Relaxed structures from a DFT study of Cu on Zr's site in ZrO2 (Pca21)

They can include metastable forms and reference structures, such as a clean host or a free molecule. Learned potentials proposed many of the starting structures, and made any amorphous part.

A periodic cell (CuO64Zr31, charge +5), relaxed in r2SCAN:
96
Lattice="10.5722 0 0 5.2861 -10.1442 0 5.2861 0 -10.1948" pbc="T T T"
Zr 16.038 -8.945 -10.183
Zr 10.734 -3.931 -10.186
Zr 16.053 -3.872 -10.176
Zr 8.166 -1.214 -10.172
Zr 18.582 -6.239 -10.085
Zr 13.461 -6.099 -10.136
Zr 13.299 -1.229 -10.134
O 14.697 -9.966 -8.896
O 19.953 -10.013 -8.89
O 11.917 -5.352 -8.854
O 17.262 -5.241 -8.875
O 14.619 -4.87 -8.879
O 9.289 -4.818 -8.877
O 6.648 -0.088 -8.934
O 12.02 -0.149 -8.877
O 16.633 -7.865 -8.427
O 8.848 -7.313 -8.418
O 13.856 -7.297 -8.403
O 11.27 -2.895 -8.39
O 5.988 -2.862 -8.35
O 13.892 -2.188 -8.303
O 8.612 -2.111 -8.3
Zr 13.201 -9.027 -7.592
Zr 18.354 -8.915 -7.627
Zr 15.676 -6.249 -7.595
Zr 13.02 -3.881 -7.588
Zr 7.732 -3.829 -7.621
Zr 5.112 -1.219 -7.558
Zr 10.462 -1.203 -7.603
Zr 10.317 -6.072 -7.524
O 9.154 -9.933 -6.364
O 6.542 -0.163 -6.377
O 14.461 -9.952 -6.332
O 6.48 -5.245 -6.349
O 11.757 -5.195 -6.287
O 9.136 -4.855 -6.342
O 14.398 -4.894 -6.331
O 11.803 -0.154 -6.34
O 12.374 -7.844 -6.068
O 7.175 -7.908 -5.858
O 9.808 -7.262 -5.851
O 15.076 -7.304 -5.849
O 7.198 -2.864 -5.798
O 12.48 -2.84 -5.811
O 4.566 -2.169 -5.775
O 9.867 -2.168 -5.772
Zr 16.022 -8.951 -5.077
Zr 10.735 -8.946 -5.111
Zr 8.079 -6.259 -5.072
Zr 13.331 -6.251 -5.086
Zr 5.435 -3.877 -5.086
Zr 8.081 -1.19 -5.071
Zr 13.369 -1.171 -5.092
Zr 10.735 -3.846 -5.011
O 9.342 -9.933 -3.812
O 14.63 -9.942 -3.789
O 12.021 -5.25 -3.761
O 6.703 -5.244 -3.816
O 9.351 -4.904 -3.791
O 14.633 -4.857 -3.805
O 6.699 -0.171 -3.814
O 11.99 -0.196 -3.795
O 6.062 -7.933 -3.284
O 11.358 -7.905 -3.341
O 8.655 -7.292 -3.274
O 14.004 -7.29 -3.292
O 3.355 -2.191 -3.25
O 8.665 -2.204 -3.257
O 6.014 -2.875 -3.248
O 11.308 -2.899 -3.192
Zr 5.185 -6.197 -2.659
Zr 7.798 -9.008 -2.594
Zr 5.127 -1.177 -2.553
Zr 10.401 -1.187 -2.594
Zr 13.056 -8.955 -2.539
Zr 10.425 -6.241 -2.536
Zr 7.774 -3.891 -2.543
Zr 13.086 -3.912 -2.493
O 6.553 -5.298 -1.256
O 1.274 -0.252 -1.274
O 14.48 -9.994 -1.212
O 9.143 -9.943 -1.247
O 11.79 -5.278 -1.22
O 3.892 -5.062 -1.234
O 9.21 -4.808 -1.246
O 6.516 -0.186 -1.248
O 9.738 -7.297 -0.756
O 12.544 -7.924 -0.746
O 4.811 -7.32 -0.745
O 7.236 -2.93 -0.689
O 4.577 -2.233 -0.73
O 7.073 -7.89 -0.631
O 1.983 -2.925 -0.649
O 9.911 -2.107 -0.646
Cu 5.33 -10.003 -0.004
O 5.799 -7.918 -0.004

A periodic cell (CuO64Zr31, charge +4, atomic moments summing to 0.9 μB), relaxed in r2SCAN:
96
Lattice="10.5722 0 0 5.2861 -10.1442 0 5.2861 0 -10.1948" pbc="T T T"
Zr 16.04 -8.953 -10.188
O 11.094 -7.9 -10.19
Zr 10.728 -3.938 -10.192
Zr 16.043 -3.858 -10.184
Zr 8.162 -1.218 -10.175
Zr 18.57 -6.232 -10.087
Zr 13.463 -6.103 -10.141
Zr 13.314 -1.241 -10.141
O 14.701 -9.972 -8.898
O 19.955 -10.018 -8.889
O 11.915 -5.361 -8.855
O 17.255 -5.244 -8.873
O 14.616 -4.876 -8.882
O 9.281 -4.818 -8.88
O 12.022 -0.158 -8.883
O 6.652 -0.084 -8.937
O 16.629 -7.874 -8.425
O 8.844 -7.317 -8.419
O 13.857 -7.301 -8.404
O 11.262 -2.905 -8.387
O 5.984 -2.865 -8.349
O 13.891 -2.198 -8.303
O 8.607 -2.108 -8.297
Zr 13.2 -9.032 -7.595
Zr 18.353 -8.923 -7.631
Zr 15.675 -6.258 -7.589
Zr 13.016 -3.883 -7.589
Zr 7.725 -3.826 -7.623
Zr 5.111 -1.224 -7.564
Zr 10.461 -1.211 -7.604
Zr 10.307 -6.072 -7.526
O 9.154 -9.939 -6.363
O 6.54 -0.166 -6.378
O 14.458 -9.956 -6.333
O 6.474 -5.245 -6.349
O 11.751 -5.198 -6.288
O 9.128 -4.861 -6.343
O 14.391 -4.902 -6.334
O 11.8 -0.157 -6.344
O 12.378 -7.852 -6.069
O 7.186 -7.918 -5.859
O 9.815 -7.26 -5.847
O 15.082 -7.302 -5.839
O 7.201 -2.868 -5.799
O 12.485 -2.848 -5.811
O 4.569 -2.167 -5.774
O 9.87 -2.17 -5.77
Zr 16.026 -8.952 -5.071
Zr 10.735 -8.949 -5.11
Zr 8.077 -6.271 -5.065
Zr 13.33 -6.262 -5.081
Zr 5.436 -3.874 -5.086
Zr 8.082 -1.195 -5.069
Zr 13.367 -1.177 -5.087
Zr 10.736 -3.846 -5.006
O 14.631 -9.951 -3.791
O 9.34 -9.936 -3.814
O 12.021 -5.251 -3.763
O 6.701 -5.244 -3.82
O 9.35 -4.907 -3.793
O 14.633 -4.862 -3.813
O 6.699 -0.171 -3.818
O 11.988 -0.196 -3.798
O 6.06 -7.938 -3.286
O 11.354 -7.913 -3.343
O 8.649 -7.288 -3.265
O 13.992 -7.283 -3.276
O 8.652 -2.2 -3.252
O 6.007 -2.885 -3.244
O 11.303 -2.903 -3.198
O 3.348 -2.183 -3.242
Zr 5.186 -6.205 -2.672
Zr 7.797 -9.008 -2.595
Zr 5.125 -1.186 -2.555
Zr 10.398 -1.201 -2.583
Zr 13.064 -8.952 -2.542
Zr 10.424 -6.252 -2.542
Zr 7.773 -3.889 -2.544
Zr 13.087 -3.9 -2.496
O 6.545 -5.311 -1.261
O 1.277 -0.255 -1.274
O 6.518 -0.193 -1.252
O 14.477 -9.996 -1.21
O 9.145 -9.947 -1.248
O 11.781 -5.278 -1.22
O 3.888 -5.07 -1.238
O 9.204 -4.82 -1.248
O 12.55 -7.928 -0.741
O 4.82 -7.323 -0.734
O 9.745 -7.299 -0.749
O 7.232 -2.947 -0.68
O 4.579 -2.235 -0.726
O 9.906 -2.127 -0.655
O 7.079 -7.896 -0.624
O 1.988 -2.934 -0.645
Cu 5.332 -10.009 -0.004

A periodic cell (CuO64Zr31, charge -2, atomic moments summing to 1 μB), relaxed in r2SCAN:
96
Lattice="10.5722 0 0 5.2861 -10.1442 0 5.2861 0 -10.1948" pbc="T T T"
Cu 10.801 -8.787 -10.029
O 14.619 -9.965 -8.958
O 19.916 -9.886 -9.022
O 6.682 -0.15 -8.963
O 11.978 -0.195 -8.958
O 11.984 -5.27 -8.916
O 17.267 -5.271 -8.916
O 9.337 -4.859 -8.927
O 14.626 -4.879 -8.92
O 16.553 -7.965 -8.379
O 13.917 -7.265 -8.385
O 5.987 -2.867 -8.391
O 11.282 -2.884 -8.388
O 8.62 -2.183 -8.372
O 13.922 -2.16 -8.376
O 8.615 -7.216 -8.326
O 11.284 -7.941 -8.042
Zr 5.124 -1.105 -7.756
Zr 13.023 -8.958 -7.667
Zr 18.358 -8.968 -7.723
Zr 15.692 -6.257 -7.664
Zr 7.751 -3.885 -7.665
Zr 13.056 -3.877 -7.664
Zr 10.395 -1.181 -7.694
Zr 10.395 -6.235 -7.616
O 14.446 -9.963 -6.415
O 9.169 -9.933 -6.428
O 6.486 -5.26 -6.37
O 11.797 -5.253 -6.356
O 9.126 -4.872 -6.356
O 14.428 -4.877 -6.374
O 6.513 -0.212 -6.391
O 11.812 -0.2 -6.428
O 9.878 -2.189 -5.856
O 7.24 -7.964 -5.849
O 15.16 -7.258 -5.841
O 7.22 -2.893 -5.826
O 12.509 -2.884 -5.831
O 4.583 -2.179 -5.85
O 12.573 -8.012 -5.696
O 9.876 -7.218 -5.728
Zr 16.03 -8.979 -5.158
Zr 10.747 -8.954 -5.127
Zr 8.07 -6.268 -5.084
Zr 13.392 -6.259 -5.086
Zr 5.436 -3.877 -5.105
Zr 10.729 -3.878 -5.085
Zr 8.099 -1.188 -5.128
Zr 13.396 -1.175 -5.148
O 9.344 -9.963 -3.861
O 14.644 -9.952 -3.882
O 11.987 -0.179 -3.89
O 6.718 -5.251 -3.812
O 12 -5.268 -3.819
O 9.361 -4.9 -3.817
O 14.653 -4.909 -3.813
O 6.706 -0.21 -3.837
O 5.976 -7.959 -3.326
O 11.239 -7.985 -3.252
O 5.981 -2.88 -3.279
O 11.275 -2.897 -3.266
O 3.338 -2.205 -3.31
O 8.645 -2.229 -3.344
O 8.591 -7.264 -3.23
O 13.908 -7.257 -3.245
Zr 13.052 -8.984 -2.569
Zr 10.389 -6.279 -2.561
Zr 7.768 -3.883 -2.56
Zr 13.048 -3.896 -2.551
Zr 5.102 -1.177 -2.579
Zr 7.69 -8.99 -2.527
Zr 5.117 -6.321 -2.495
Zr 10.414 -1.147 -2.54
O 14.316 -10.107 -1.411
O 1.319 -0.333 -1.371
O 9.149 -9.936 -1.298
O 6.486 -5.255 -1.267
O 11.778 -5.292 -1.28
O 3.854 -4.902 -1.272
O 9.123 -4.903 -1.276
O 6.446 -0.189 -1.293
O 4.553 -2.193 -0.753
O 7.144 -7.971 -0.702
O 12.497 -7.988 -0.717
O 4.554 -7.29 -0.698
O 9.841 -7.261 -0.719
O 1.954 -2.943 -0.702
O 7.207 -2.877 -0.746
O 9.865 -2.23 -0.738
Zr 10.715 -8.97 -0.032
Zr 8.051 -6.284 -0.019
Zr 13.406 -6.298 -0.006
Zr 5.43 -3.882 -0.018
Zr 10.734 -3.91 -0.016
Zr 2.752 -1.155 -0.049
Zr 8.1 -1.159 -0.044

A periodic cell (CuO64Zr31, charge -2, atomic moments summing to 1 μB), relaxed in r2SCAN:
96
Lattice="10.5722 0 0 5.2861 -10.1442 0 5.2861 0 -10.1948" pbc="T T T"
Zr 13.356 -6.283 -10.193
Zr 18.706 -6.281 -10.184
Zr 10.73 -3.868 -10.187
Zr 16.022 -3.887 -10.176
Zr 8.05 -1.145 -10.183
Zr 13.419 -1.141 -10.188
O 14.641 -9.965 -8.932
O 19.849 -9.979 -8.899
O 11.998 -5.276 -8.908
O 17.28 -5.271 -8.908
O 9.349 -4.868 -8.919
O 14.643 -4.902 -8.911
O 11.964 -0.216 -8.93
O 6.765 -0.273 -8.83
O 16.576 -7.975 -8.364
O 13.936 -7.279 -8.383
O 5.997 -2.892 -8.36
O 8.669 -2.213 -8.357
O 13.95 -2.23 -8.39
O 8.62 -7.224 -8.316
O 11.293 -2.898 -8.345
O 11.304 -7.963 -8.013
Zr 13.006 -8.971 -7.654
Zr 18.387 -8.989 -7.699
Zr 15.705 -6.27 -7.659
Zr 7.767 -3.893 -7.655
Zr 13.068 -3.899 -7.652
Zr 10.408 -1.185 -7.662
Zr 5.137 -1.104 -7.715
Zr 10.408 -6.277 -7.623
O 14.458 -9.965 -6.382
O 9.18 -9.934 -6.357
O 6.507 -5.264 -6.361
O 9.15 -4.87 -6.35
O 14.448 -4.886 -6.367
O 11.83 -0.2 -6.39
O 11.812 -5.273 -6.345
O 6.515 -0.209 -6.326
O 7.251 -7.964 -5.815
O 15.174 -7.256 -5.824
O 7.241 -2.888 -5.805
O 12.528 -2.89 -5.81
O 4.587 -2.183 -5.829
O 9.887 -2.182 -5.805
O 12.592 -8.015 -5.659
O 9.888 -7.212 -5.718
Zr 16.046 -8.965 -5.132
Zr 10.762 -8.944 -5.1
Zr 8.091 -6.258 -5.086
Zr 13.398 -6.257 -5.079
Zr 5.457 -3.872 -5.105
Zr 10.745 -3.891 -5.094
Zr 8.102 -1.173 -5.102
Zr 13.41 -1.184 -5.111
O 9.369 -9.954 -3.818
O 14.66 -9.945 -3.836
O 12.01 -5.258 -3.802
O 6.732 -5.238 -3.805
O 9.369 -4.87 -3.8
O 14.659 -4.88 -3.814
O 6.723 -0.192 -3.802
O 12.007 -0.182 -3.839
O 5.998 -7.94 -3.311
O 5.995 -2.87 -3.269
O 11.287 -2.88 -3.267
O 3.355 -2.186 -3.27
O 8.643 -2.182 -3.274
O 11.262 -7.963 -3.222
O 8.628 -7.248 -3.245
O 13.926 -7.242 -3.237
Zr 7.765 -8.966 -2.552
Zr 13.055 -8.955 -2.555
Zr 5.13 -6.255 -2.519
Zr 10.408 -6.249 -2.537
Zr 7.772 -3.867 -2.527
Zr 13.056 -3.881 -2.531
Zr 5.131 -1.175 -2.538
Zr 10.421 -1.173 -2.548
O 14.414 -9.975 -1.318
O 9.151 -9.943 -1.272
O 11.786 -5.258 -1.257
O 6.497 -5.223 -1.262
O 3.86 -4.862 -1.265
O 9.133 -4.895 -1.257
O 1.253 -0.231 -1.286
O 6.5 -0.176 -1.267
O 7.196 -7.931 -0.774
O 12.512 -7.964 -0.702
O 9.86 -7.261 -0.713
O 4.576 -7.206 -0.716
O 1.942 -2.892 -0.703
O 7.221 -2.861 -0.712
O 4.576 -2.175 -0.717
O 9.868 -2.208 -0.743
Cu 5.455 -8.874 -0.581
Zr 10.731 -8.963 -0.004

A periodic cell (CuO64Zr31, charge -3), relaxed in r2SCAN:
96
Lattice="10.5722 0 0 5.2861 -10.1442 0 5.2861 0 -10.1948" pbc="T T T"
Zr 16.034 -3.896 -10.188
Cu 10.636 -8.235 -9.729
O 14.631 -9.962 -8.938
O 19.848 -9.946 -8.923
O 11.988 -5.28 -8.904
O 17.268 -5.275 -8.914
O 9.345 -4.872 -8.935
O 14.635 -4.885 -8.913
O 11.955 -0.211 -8.943
O 6.767 -0.268 -8.836
O 13.896 -7.274 -8.382
O 11.296 -2.897 -8.362
O 8.669 -2.217 -8.35
O 13.942 -2.204 -8.366
O 16.548 -7.98 -8.349
O 8.591 -7.205 -8.295
O 5.987 -2.89 -8.347
O 11.239 -8.038 -7.913
Zr 18.365 -8.986 -7.704
Zr 15.696 -6.262 -7.665
Zr 7.755 -3.888 -7.665
Zr 13.069 -3.886 -7.654
Zr 10.405 -1.186 -7.683
Zr 5.134 -1.095 -7.724
Zr 13.038 -8.994 -7.646
Zr 10.394 -6.238 -7.607
O 14.458 -9.969 -6.395
O 9.182 -9.924 -6.371
O 6.497 -5.261 -6.368
O 9.151 -4.871 -6.365
O 14.444 -4.877 -6.375
O 11.826 -0.2 -6.414
O 11.805 -5.252 -6.347
O 6.524 -0.226 -6.324
O 7.257 -7.963 -5.832
O 15.17 -7.251 -5.845
O 7.249 -2.895 -5.809
O 12.532 -2.88 -5.806
O 4.596 -2.175 -5.831
O 9.896 -2.179 -5.825
O 12.596 -8.009 -5.686
O 9.896 -7.193 -5.704
Zr 16.052 -8.966 -5.149
Zr 10.769 -8.937 -5.112
Zr 8.09 -6.268 -5.08
Zr 13.397 -6.249 -5.092
Zr 5.457 -3.867 -5.105
Zr 10.748 -3.866 -5.074
Zr 8.112 -1.179 -5.092
Zr 13.412 -1.161 -5.115
O 14.67 -9.932 -3.863
O 11.995 -0.159 -3.882
O 9.376 -9.953 -3.832
O 6.745 -5.22 -3.818
O 12.013 -5.247 -3.81
O 9.374 -4.874 -3.814
O 14.658 -4.875 -3.823
O 6.742 -0.179 -3.799
O 6.008 -7.921 -3.359
O 8.643 -7.249 -3.257
O 13.917 -7.239 -3.295
O 5.997 -2.854 -3.277
O 3.356 -2.175 -3.279
O 8.659 -2.21 -3.314
O 11.275 -7.963 -3.232
O 11.283 -2.871 -3.248
Zr 10.407 -6.264 -2.553
Zr 5.135 -1.147 -2.55
Zr 7.71 -8.954 -2.505
Zr 13.094 -8.953 -2.534
Zr 5.126 -6.281 -2.534
Zr 7.779 -3.862 -2.546
Zr 13.055 -3.863 -2.54
Zr 10.431 -1.116 -2.5
O 14.324 -10.107 -1.394
O 1.385 -0.353 -1.377
O 9.186 -9.899 -1.277
O 11.81 -5.275 -1.275
O 6.489 -5.223 -1.269
O 9.146 -4.876 -1.274
O 3.872 -4.823 -1.278
O 6.474 -0.168 -1.269
O 4.472 -7.235 -0.866
O 7.27 -7.888 -0.815
O 12.51 -7.972 -0.686
O 9.908 -7.215 -0.693
O 1.965 -2.937 -0.665
O 7.219 -2.863 -0.725
O 4.576 -2.16 -0.724
O 9.886 -2.215 -0.707
Zr 10.725 -8.954 -0.017
Zr 8.066 -6.276 -0.028
Zr 13.416 -6.256 -0.026
Zr 5.441 -3.863 -0.014
Zr 2.761 -1.131 -0.024
Zr 8.123 -1.139 -0.009

A periodic cell (CuO128Zr63, charge -3), relaxed in r2SCAN:
192
Lattice="0 10.1442 10.1948 0 10.1442 -10.1948 -10.5722 10.1442 0" pbc="T T T"
O -1.333 10.325 -8.904
O -3.882 15.037 -8.92
O -6.509 15.403 -8.926
O -9.093 20.03 -8.84
O -1.98 13.082 -8.3
O -7.192 18.076 -8.344
Zr -0.161 9.053 -7.728
Zr -2.787 11.305 -7.697
Zr -5.447 14.036 -7.662
Zr -8.102 16.413 -7.648
O -1.402 10.363 -6.364
O -4.073 15.03 -6.371
O -6.716 15.398 -6.37
O -9.342 20.064 -6.328
O -0.708 7.967 -5.822
O -3.335 12.323 -5.79
O -5.982 13.026 -5.832
O -8.621 17.388 -5.794
O -3.357 17.413 -5.836
O -5.992 18.102 -5.81
O -0.698 13.093 -5.693
O -8.56 22.422 -5.661
Zr -2.456 8.969 -5.12
Zr -5.114 11.331 -5.11
Zr -7.766 14.028 -5.091
Zr -2.495 14.031 -5.086
Zr -10.418 16.417 -5.106
Zr -5.124 16.402 -5.105
Zr -7.775 19.106 -5.099
Zr -10.388 21.49 -5.123
O -1.222 5.262 -3.828
O -3.853 9.959 -3.832
O -6.496 10.318 -3.834
O -1.212 10.35 -3.827
O -3.863 15.045 -3.815
O -9.127 15.053 -3.825
O -6.498 15.418 -3.82
O -1.217 15.407 -3.809
O -9.153 20.101 -3.805
O -3.854 20.107 -3.82
O -6.507 20.486 -3.821
O -9.145 25.183 -3.796
O -1.937 7.971 -3.274
O -4.574 12.332 -3.27
O -7.192 13.022 -3.3
O -9.874 17.418 -3.271
O -4.585 17.42 -3.278
O -7.235 18.11 -3.259
O -1.923 18.069 -3.33
O -1.962 13.053 -3.225
O -9.889 22.469 -3.225
O -7.231 23.199 -3.232
Zr -2.805 6.264 -2.565
Zr -5.448 8.973 -2.555
Zr -0.163 8.975 -2.562
Zr -2.803 11.328 -2.564
Zr -5.457 14.032 -2.557
Zr -8.099 16.401 -2.556
Zr -5.454 19.114 -2.552
Zr -8.103 21.486 -2.561
Zr -0.184 3.854 -2.539
Zr -8.138 11.318 -2.521
Zr -0.169 14.042 -2.547
Zr -2.801 16.422 -2.546
O -1.562 20.323 -1.391
O -1.436 5.327 -1.272
O -4.047 9.955 -1.282
O -1.423 10.342 -1.281
O -6.646 10.383 -1.276
O -4.072 15.031 -1.271
O -9.374 15.055 -1.273
O -6.718 15.414 -1.278
O -1.433 15.405 -1.268
O -9.364 20.107 -1.274
O -4.14 20.129 -1.273
O -6.745 20.479 -1.275
O -9.362 25.163 -1.26
O -0.816 2.912 -0.847
O -8.583 12.402 -0.828
O -3.36 7.277 -0.735
O -5.998 7.962 -0.744
O -0.705 7.978 -0.717
O -3.34 12.327 -0.721
O -0.709 13.036 -0.711
O -5.954 13.064 -0.702
O -8.65 17.413 -0.725
O -3.367 17.415 -0.733
O -6.008 18.101 -0.72
O -0.699 18.076 -0.714
O -8.637 22.476 -0.711
O -3.388 22.479 -0.714
O -6.005 23.185 -0.727
O -8.602 27.491 -0.66
Zr -2.448 3.874 -0.015
Zr -5.132 6.265 -0.011
Zr -7.803 9.015 -0.018
Zr -2.482 8.966 -0.016
Zr -5.123 11.333 -0.018
Zr -7.783 14.024 -0.014
Zr -2.488 14.039 -0.011
Zr -10.427 16.4 -0.01
Zr -5.122 16.404 -0.01
Zr -7.781 19.104 -0.012
Zr -2.471 19.148 0.003
Zr -10.415 21.478 -0.014
Zr -5.153 21.48 -0.006
Zr -7.772 24.19 -0.011
Zr -10.405 26.556 0.02
Cu -10.246 12.126 0.396
O -1.236 5.281 1.271
O -3.86 9.961 1.269
O -6.49 10.327 1.268
O -1.224 10.337 1.262
O -9.167 15.015 1.295
O -3.865 15.029 1.273
O -6.507 15.415 1.284
O -1.222 15.387 1.277
O -9.163 20.097 1.26
O -3.928 20.082 1.263
O -6.536 20.477 1.272
O -9.145 25.156 1.292
O -4.57 7.27 1.81
O -1.941 7.956 1.813
O -4.591 12.336 1.832
O -7.251 13.019 1.821
O -1.946 13.023 1.817
O -9.867 17.405 1.823
O -4.588 17.4 1.832
O -7.234 18.097 1.825
O -1.916 18.065 1.817
O -9.874 22.473 1.815
O -4.591 22.469 1.828
O -7.22 23.169 1.808
O -9.874 27.54 1.853
O -9.916 12.255 2.291
Zr -2.814 6.247 2.532
Zr -5.455 8.958 2.538
Zr -0.171 8.96 2.525
Zr -2.815 11.33 2.537
Zr -5.469 14.033 2.54
Zr -0.163 14.035 2.541
Zr -8.103 16.392 2.548
Zr -2.802 16.409 2.538
Zr -5.458 19.11 2.53
Zr -8.097 21.473 2.524
Zr -0.192 3.902 2.599
Zr -8.107 11.294 2.557
O -1.436 5.277 3.837
O -4.071 9.961 3.822
O -6.703 10.323 3.826
O -1.431 10.326 3.8
O -4.084 15.031 3.819
O -6.718 15.409 3.827
O -1.432 15.41 3.818
O -9.353 20.103 3.789
O -4.054 20.096 3.811
O -6.708 20.483 3.815
O -9.375 25.175 3.833
O -9.351 15.035 3.858
O -0.701 7.957 4.348
O -0.723 13.026 4.34
O -8.633 22.494 4.325
O -3.358 12.337 4.357
O -5.987 13.039 4.378
O -8.637 17.414 4.377
O -3.348 17.408 4.377
O -5.991 18.103 4.365
Zr -2.472 8.96 5.095
Zr -5.122 11.332 5.089
Zr -7.766 14.04 5.118
Zr -2.484 14.038 5.078
Zr -10.412 16.424 5.128
Zr -5.127 16.406 5.088
Zr -7.769 19.121 5.09
Zr -10.409 21.471 5.062
O -1.208 10.35 6.336
O -9.161 20.131 6.311
O -3.861 15.038 6.366
O -6.497 15.41 6.375
O -9.847 22.513 6.837
O -4.601 12.344 6.909
O -1.956 13.025 6.864
O -9.864 17.419 6.944
O -4.582 17.412 6.916
O -7.219 18.1 6.909
Zr -5.443 14.041 7.642
Zr -0.149 9.031 7.704
Zr -2.791 11.33 7.659
Zr -8.103 16.427 7.667
O -9.18 19.938 8.817
O -4.064 15.038 8.916
O -6.705 15.409 8.92

A periodic cell (CuO128Zr63, charge -1, atomic moments summing to 1.9 μB), relaxed in r2SCAN:
192
Lattice="0 10.1442 10.1948 0 10.1442 -10.1948 -10.5722 10.1442 0" pbc="T T T"
O -1.194 10.402 -8.998
O -3.865 15.025 -8.924
O -6.506 15.411 -8.919
O -9.157 20.156 -8.942
O -7.244 18.124 -8.352
O -1.952 13.072 -8.311
Zr -0.163 9.015 -7.716
Zr -2.787 11.33 -7.683
Zr -5.449 14.034 -7.653
Zr -8.098 16.413 -7.644
O -1.41 10.341 -6.403
O -4.074 15.029 -6.372
O -6.721 15.397 -6.367
O -9.341 20.091 -6.388
O -0.702 7.961 -5.835
O -3.343 12.326 -5.818
O -5.991 13.026 -5.814
O -0.7 13.045 -5.793
O -8.634 17.393 -5.807
O -3.362 17.409 -5.841
O -5.997 18.096 -5.829
O -8.63 22.48 -5.82
Zr -2.463 8.96 -5.125
Zr -5.118 11.322 -5.108
Zr -7.778 14.026 -5.088
Zr -2.485 14.024 -5.1
Zr -10.424 16.405 -5.089
Zr -5.125 16.398 -5.103
Zr -7.772 19.099 -5.111
Zr -10.403 21.474 -5.125
O -1.204 5.236 -3.797
O -3.855 9.949 -3.831
O -6.502 10.325 -3.823
O -1.216 10.331 -3.844
O -9.141 15.024 -3.808
O -3.859 15.029 -3.822
O -6.5 15.398 -3.82
O -1.211 15.389 -3.816
O -9.15 20.101 -3.835
O -3.863 20.088 -3.828
O -6.508 20.474 -3.827
O -9.142 25.177 -3.81
O -1.931 7.942 -3.292
O -4.582 12.328 -3.274
O -1.944 13.024 -3.265
O -9.865 17.407 -3.27
O -4.585 17.403 -3.279
O -7.23 18.094 -3.281
O -1.923 18.061 -3.332
O -9.871 22.47 -3.278
O -7.23 23.172 -3.277
O -7.233 13.024 -3.249
Zr -5.445 8.955 -2.561
Zr -0.166 8.959 -2.569
Zr -2.807 11.322 -2.566
Zr -5.46 14.024 -2.552
Zr -0.165 14.026 -2.555
Zr -8.094 16.393 -2.556
Zr -2.8 16.407 -2.558
Zr -5.459 19.102 -2.559
Zr -8.097 21.471 -2.562
Zr -0.155 3.823 -2.496
Zr -2.791 6.237 -2.548
Zr -8.136 11.303 -2.513
O -1.548 20.336 -1.387
O -1.425 5.218 -1.251
O -4.061 9.95 -1.28
O -6.683 10.342 -1.273
O -1.428 10.325 -1.288
O -9.35 15.029 -1.262
O -4.079 15.021 -1.268
O -6.718 15.399 -1.271
O -1.434 15.393 -1.27
O -9.368 20.098 -1.282
O -4.134 20.111 -1.274
O -6.741 20.471 -1.275
O -9.362 25.164 -1.268
O -0.681 2.828 -0.653
O -3.347 7.255 -0.731
O -0.717 7.939 -0.742
O -5.998 7.953 -0.734
O -8.664 12.312 -0.674
O -3.358 12.332 -0.732
O -6.013 13.02 -0.718
O -0.715 13.024 -0.726
O -8.646 17.404 -0.728
O -3.362 17.412 -0.745
O -6.009 18.09 -0.731
O -0.712 18.068 -0.728
O -8.642 22.48 -0.731
O -3.361 22.462 -0.722
O -6.005 23.171 -0.736
O -8.616 27.52 -0.701
Zr -2.449 3.831 0.014
Zr -5.122 6.248 -0.02
Zr -7.79 8.985 -0.03
Zr -2.484 8.957 -0.015
Zr -5.122 11.321 -0.014
Zr -7.778 14.025 0.002
Zr -2.487 14.032 -0.008
Zr -10.412 16.393 -0.005
Zr -5.123 16.4 -0.014
Zr -7.776 19.099 -0.012
Zr -2.476 19.131 -0.029
Zr -10.412 21.474 -0.016
Zr -5.14 21.475 -0.011
Zr -7.773 24.182 -0.009
Zr -10.407 26.55 -0.003
Cu -10.269 11.47 0.229
O -1.217 5.279 1.29
O -3.862 9.959 1.268
O -6.503 10.336 1.273
O -1.221 10.332 1.258
O -9.15 15.028 1.29
O -3.853 15.04 1.278
O -6.504 15.407 1.278
O -1.218 15.415 1.285
O -9.149 20.106 1.264
O -3.862 20.106 1.266
O -6.505 20.471 1.273
O -9.146 25.174 1.289
O -4.586 7.262 1.812
O -1.941 7.957 1.813
O -4.581 12.342 1.818
O -7.221 13.038 1.835
O -1.937 13.03 1.82
O -9.858 17.413 1.812
O -4.572 17.41 1.817
O -7.218 18.101 1.823
O -1.931 18.14 1.832
O -9.866 22.481 1.815
O -4.576 22.481 1.82
O -7.215 23.168 1.811
O -9.861 27.573 1.816
O -9.866 12.342 1.934
Zr -2.811 6.252 2.531
Zr -5.452 8.959 2.536
Zr -0.167 8.963 2.527
Zr -8.071 11.324 2.537
Zr -2.809 11.331 2.536
Zr -5.443 14.042 2.545
Zr -0.162 14.035 2.547
Zr -8.092 16.409 2.549
Zr -2.796 16.42 2.544
Zr -5.439 19.108 2.54
Zr -8.091 21.475 2.533
Zr -0.176 3.925 2.566
O -1.436 5.269 3.836
O -4.071 9.962 3.816
O -6.706 10.333 3.825
O -1.424 10.33 3.8
O -9.36 15.048 3.842
O -4.067 15.037 3.825
O -6.713 15.409 3.827
O -1.432 15.406 3.836
O -9.351 20.1 3.805
O -4.055 20.102 3.811
O -6.705 20.481 3.817
O -9.37 25.18 3.835
O -0.704 7.954 4.344
O -8.636 22.484 4.35
O -3.349 12.335 4.369
O -5.995 13.03 4.369
O -0.711 13.022 4.364
O -8.634 17.414 4.377
O -3.349 17.41 4.366
O -5.986 18.101 4.369
Zr -2.473 8.957 5.083
Zr -5.122 11.329 5.091
Zr -7.765 14.043 5.099
Zr -2.47 14.027 5.105
Zr -10.416 16.424 5.121
Zr -5.118 16.404 5.095
Zr -7.761 19.117 5.091
Zr -10.408 21.461 5.075
O -1.214 10.333 6.334
O -9.148 20.112 6.348
O -3.851 15.029 6.371
O -6.497 15.402 6.372
O -4.593 12.334 6.908
O -1.935 13.017 6.935
O -9.862 17.41 6.936
O -4.57 17.396 6.923
O -7.216 18.096 6.913
O -9.858 22.473 6.895
Zr -2.803 11.305 7.643
Zr -5.442 14.031 7.638
Zr -0.164 9.007 7.679
Zr -8.095 16.41 7.651
O -4.067 15.023 8.916
O -6.711 15.397 8.921
O -9.29 20.03 8.889
